Relaxed structures: CoNi3O4

A uniaxial stress strained CoNi3O4 along [001]. Positive strain is tensile. Indices refer to the conventional cell of the ordered crystal (Cmmm). On the cubic axes of the simpler crystal in which Co and Ni aren't told apart, [001] is of the type <110>. The atoms and the rest of the lattice relaxed, so that the only stress is the imposed one.

CoNi3O4 (Cmmm), +1% uniaxial strain along [001], spin-polarized, relaxed in PBE:
{"group": "Cmmm", "cell": {"a": 6.0, "b": 8.392, "c": 3.026}, "sites": [["Co", "2c", 0, 0.5, 0.5], ["Ni", "2d", 0, 0, 0.5], ["Ni", "4e", 0.25, 0.25, 0], ["O", "4g", 0.2447, 0, 0], ["O", "4j", 0, 0.2509, 0.5]]}

CoNi3O4 (Cmmm), +2% uniaxial strain along [001], spin-polarized, relaxed in PBE:
{"group": "Cmmm", "cell": {"a": 5.984, "b": 8.353, "c": 3.056}, "sites": [["Co", "2c", 0, 0.5, 0.5], ["Ni", "2d", 0, 0, 0.5], ["Ni", "4e", 0.25, 0.25, 0], ["O", "4g", 0.2443, 0, 0], ["O", "4j", 0, 0.2511, 0.5]]}

CoNi3O4 (Cmmm), +3% uniaxial strain along [001], spin-polarized, relaxed in PBE:
{"group": "Cmmm", "cell": {"a": 5.966, "b": 8.317, "c": 3.086}, "sites": [["Co", "2c", 0, 0.5, 0.5], ["Ni", "2d", 0, 0, 0.5], ["Ni", "4e", 0.25, 0.25, 0], ["O", "4g", 0.244, 0, 0], ["O", "4j", 0, 0.2513, 0.5]]}

CoNi3O4 (Cmmm), +3% uniaxial strain along [001], other dimensions held, spin-polarized, relaxed in PBE:
{"group": "Cmmm", "cell": {"a": 6.019, "b": 8.427, "c": 3.086}, "sites": [["Co", "2c", 0, 0.5, 0.5], ["Ni", "2d", 0, 0, 0.5], ["Ni", "4e", 0.25, 0.25, 0], ["O", "4g", 0.2444, 0, 0], ["O", "4j", 0, 0.2513, 0.5]]}
